Relaxed structures: Nb2O5

A uniaxial stress strained Nb2O5 along [100]. Positive strain is tensile. The atoms and the rest of the lattice relaxed, so that the only stress is the imposed one.

Nb2O5 (C2/c), -0.5% uniaxial strain along [100], relaxed in PBEsol (Quantum ESPRESSO):
{"group": "C2/c", "cell": {"a": 12.725, "b": 4.894, "c": 5.557, "beta": 104.34}, "sites": [["Nb", "8f", 0.1408, 0.2422, 0.7539], ["O", "4e", 0, 0.1043, 0.75], ["O", "8f", 0.1102, 0.4479, 0.4756], ["O", "8f", 0.2055, 0.0705, 0.1278]]}

Nb2O5 (C2/c), -1% uniaxial strain along [100], relaxed in PBEsol (Quantum ESPRESSO):
{"group": "C2/c", "cell": {"a": 12.661, "b": 4.903, "c": 5.564, "beta": 104.31}, "sites": [["Nb", "8f", 0.1409, 0.2431, 0.7529], ["O", "4e", 0, 0.1035, 0.75], ["O", "8f", 0.1098, 0.4481, 0.4751], ["O", "8f", 0.2053, 0.0703, 0.1274]]}

Nb2O5 (C2/c), -1.5% uniaxial strain along [100], relaxed in PBEsol (Quantum ESPRESSO):
{"group": "C2/c", "cell": {"a": 12.598, "b": 4.912, "c": 5.571, "beta": 104.29}, "sites": [["Nb", "8f", 0.141, 0.2439, 0.7519], ["O", "4e", 0, 0.1027, 0.75], ["O", "8f", 0.1094, 0.4482, 0.4744], ["O", "8f", 0.2051, 0.0702, 0.127]]}

Nb2O5 (C2/c), -1.5% uniaxial strain along [100], other dimensions held, relaxed in PBEsol (Quantum ESPRESSO):
{"group": "C2/c", "cell": {"a": 12.598, "b": 4.886, "c": 5.545, "beta": 104.17}, "sites": [["Nb", "8f", 0.1406, 0.243, 0.7525], ["O", "4e", 0, 0.0984, 0.75], ["O", "8f", 0.1088, 0.4472, 0.473], ["O", "8f", 0.2053, 0.0715, 0.1277]]}
